Computed properties of Rh3Zn2In (P4/mmm)

The starting structure is a calculated one from the Alexandria database (agm003438184).

How was it computed?
Our DFT code relaxed the cell in r2SCAN, with our DFT code's soft PAW datasets, plane waves to 500 eV, Gaussian smearing of 0.1 eV. A copy was also relaxed with PBEsol (our DFT code).

Computing times, on virtual CPUs of a shared AMD EPYC server
Method | k-points | One run
r2SCAN (our DFT code) | 13×13×4 | 48 s on 1 CPU
PBEsol (our DFT code) | 13×13×4 | 33 s on 1 CPU
MS-PBEl (VASP) | 13×13×4 | not given
r2SCAN+D3(BJ) (our DFT code) | 13×13×4 | 26 s on 1 CPU
HSE06 (our DFT code) | 11×11×3 | 43 s on 4 CPUs
HSE12s (our DFT code) | 11×11×3 | 45 s on 4 CPUs
One run is the wall time to compute the 6-atom cell from scratch, at fixed geometry with those k-points, plus any analysis of its bands, orbitals and charges, which differs between methods.

The plasma energy is the unscreened one, from the bands' slopes on the Fermi surface, which was sampled on a fine grid of its own, and not on the k-mesh. It is not the plasmon's energy, which is shifted by transitions between bands. Among metals that have been measured, Drude fits to optical data mostly come within 10% of such values for simple and noble metals. They are up to about 40% lower for transition metals and their compounds, and lower still for strongly correlated ones. The mean over directions is a root mean square. The resistivity is only the part that phonons cause in a perfect, ordered crystal, by the Boltzmann equation with harmonic phonons and no thermal expansion. In tests, half of 74 compounds measured 1.1 to 2 times r2SCAN's value, or 1.2 to 2.1 times PBEsol's, in part from their defects. A quarter measured more, carbides often several times as much, and a few about a third less than was computed. The mean over directions is the inverse of the mean conductivity, and is near a polycrystal's value.

Where are the atoms?
The crystal is tetragonal (P4/mmm). Its primitive cell in JSON:
{"lattice_angstrom": [[3.0701, 0.0, 0.0], [0.0, 3.0701, 0.0], [0.0, 0.0, 9.1208]], "species": ["Zn", "Zn", "Rh", "Rh", "Rh", "In"], "fractional": [[0.5, 0.5, 0.1564], [0.5, 0.5, 0.8436], [0.0, 0.0, 0.0], [0.0, 0.0, 0.318], [0.0, 0.0, 0.682], [0.5, 0.5, 0.5]]}

What does the calculation predict?
Method | Formation energy (eV/atom) | Volume per atom (Å³) | Resistivity from phonons at 300 K (mean over directions), in μΩ cm | Drude plasma energy (mean over directions), in eV
r2SCAN | −0.474 | 14.33 | 4.34 | 5.86
PBEsol | −0.405 | 14.14 | 4.33 | 5.74

It has no band gap in r2SCAN, and the states at the Fermi level are mainly Rh d. It has none in HSE06 or HSE12s either.

What is known of its stability?
At 0 K, r2SCAN finds no imaginary vibration in a supercell of 192 atoms.